Relaxed structures: LiZnP

A uniaxial stress strained LiZnP along [001]. Positive strain is tensile. The atoms and the rest of the lattice relaxed, so that the only stress is the imposed one.

LiZnP (F-43m), relaxed in r2SCAN+D3(BJ) (VASP):
{"group": "F-43m", "cell": {"a": 5.657}, "sites": [["Li", "4d", 0.25, 0.25, 0.75], ["P", "4a", 0, 0, 0], ["Zn", "4c", 0.25, 0.25, 0.25]]}

LiZnP (F-43m), relaxed in rev-vdW-DF2 (CP2K):
{"group": "F-43m", "cell": {"a": 5.744}, "sites": [["Li", "4c", 0.25, 0.25, 0.25], ["P", "4a", 0, 0, 0], ["Zn", "4d", 0.25, 0.25, 0.75]]}

LiZnP (F-43m), -0.5% uniaxial strain along [001], relaxed in PBEsol (GPAW):
{"group": "I-4m2", "cell": {"a": 4.024, "c": 5.656}, "sites": [["Li", "2c", 0, 0.5, 0.25], ["P", "2a", 0, 0, 0], ["Zn", "2d", 0, 0.5, 0.75]]}

LiZnP (F-43m), -0.5% uniaxial strain along [001], relaxed in LDA (ABINIT):
{"group": "I-4m2", "cell": {"a": 3.962, "c": 5.569}, "sites": [["Li", "2c", 0, 0.5, 0.25], ["P", "2a", 0, 0, 0], ["Zn", "2d", 0, 0.5, 0.75]]}

LiZnP (F-43m), -0.5% uniaxial strain along [001], relaxed in r2SCAN+D3(BJ) (VASP):
{"group": "I-4m2", "cell": {"a": 4.004, "c": 5.629}, "sites": [["Li", "2d", 0, 0.5, 0.75], ["P", "2a", 0, 0, 0], ["Zn", "2c", 0, 0.5, 0.25]]}

LiZnP (F-43m), -0.5% uniaxial strain along [001], relaxed in rev-vdW-DF2 (CP2K):
{"group": "I-4m2", "cell": {"a": 4.066, "c": 5.715}, "sites": [["Li", "2c", 0, 0.5, 0.25], ["P", "2a", 0, 0, 0], ["Zn", "2d", 0, 0.5, 0.75]]}

LiZnP (F-43m), -1% uniaxial strain along [001], relaxed in PBEsol (GPAW):
{"group": "I-4m2", "cell": {"a": 4.028, "c": 5.627}, "sites": [["Li", "2c", 0, 0.5, 0.25], ["P", "2a", 0, 0, 0], ["Zn", "2d", 0, 0.5, 0.75]]}

LiZnP (F-43m), -1% uniaxial strain along [001], relaxed in LDA (ABINIT):
{"group": "I-4m2", "cell": {"a": 3.966, "c": 5.541}, "sites": [["Li", "2d", 0, 0.5, 0.75], ["P", "2a", 0, 0, 0], ["Zn", "2c", 0, 0.5, 0.25]]}

LiZnP (F-43m), -1% uniaxial strain along [001], relaxed in r2SCAN+D3(BJ) (VASP):
{"group": "I-4m2", "cell": {"a": 4.008, "c": 5.6}, "sites": [["Li", "2d", 0, 0.5, 0.75], ["P", "2a", 0, 0, 0], ["Zn", "2c", 0, 0.5, 0.25]]}

LiZnP (F-43m), -1% uniaxial strain along [001], relaxed in rev-vdW-DF2 (CP2K):
{"group": "I-4m2", "cell": {"a": 4.07, "c": 5.686}, "sites": [["Li", "2c", 0, 0.5, 0.25], ["P", "2a", 0, 0, 0], ["Zn", "2d", 0, 0.5, 0.75]]}

LiZnP (F-43m), -1.5% uniaxial strain along [001], relaxed in PBEsol (GPAW):
{"group": "I-4m2", "cell": {"a": 4.033, "c": 5.599}, "sites": [["Li", "2d", 0, 0.5, 0.75], ["P", "2a", 0, 0, 0], ["Zn", "2c", 0, 0.5, 0.25]]}

LiZnP (F-43m), -1.5% uniaxial strain along [001], relaxed in LDA (ABINIT):
{"group": "I-4m2", "cell": {"a": 3.971, "c": 5.513}, "sites": [["Li", "2c", 0, 0.5, 0.25], ["P", "2a", 0, 0, 0], ["Zn", "2d", 0, 0.5, 0.75]]}

LiZnP (F-43m), -1.5% uniaxial strain along [001], relaxed in r2SCAN+D3(BJ) (VASP):
{"group": "I-4m2", "cell": {"a": 4.012, "c": 5.572}, "sites": [["Li", "2c", 0, 0.5, 0.25], ["P", "2a", 0, 0, 0], ["Zn", "2d", 0, 0.5, 0.75]]}

LiZnP (F-43m), -1.5% uniaxial strain along [001], relaxed in rev-vdW-DF2 (CP2K):
{"group": "I-4m2", "cell": {"a": 4.075, "c": 5.658}, "sites": [["Li", "2c", 0, 0.5, 0.25], ["P", "2a", 0, 0, 0], ["Zn", "2d", 0, 0.5, 0.75]]}

LiZnP (F-43m), -1.5% uniaxial strain along [001], other dimensions held, relaxed in PBEsol (GPAW):
{"group": "I-4m2", "cell": {"a": 4.019, "c": 5.599}, "sites": [["Li", "2d", 0, 0.5, 0.75], ["P", "2a", 0, 0, 0], ["Zn", "2c", 0, 0.5, 0.25]]}

LiZnP (F-43m), -1.5% uniaxial strain along [001], other dimensions held, relaxed in LDA (ABINIT):
{"group": "I-4m2", "cell": {"a": 3.958, "c": 5.513}, "sites": [["Li", "2d", 0, 0.5, 0.75], ["P", "2a", 0, 0, 0], ["Zn", "2c", 0, 0.5, 0.25]]}

LiZnP (F-43m), -1.5% uniaxial strain along [001], other dimensions held, relaxed in r2SCAN+D3(BJ) (VASP):
{"group": "I-4m2", "cell": {"a": 4.0, "c": 5.572}, "sites": [["Li", "2c", 0, 0.5, 0.25], ["P", "2a", 0, 0, 0], ["Zn", "2d", 0, 0.5, 0.75]]}

LiZnP (F-43m), -1.5% uniaxial strain along [001], other dimensions held, relaxed in rev-vdW-DF2 (CP2K):
{"group": "I-4m2", "cell": {"a": 4.061, "c": 5.658}, "sites": [["Li", "2d", 0, 0.5, 0.75], ["P", "2a", 0, 0, 0], ["Zn", "2c", 0, 0.5, 0.25]]}
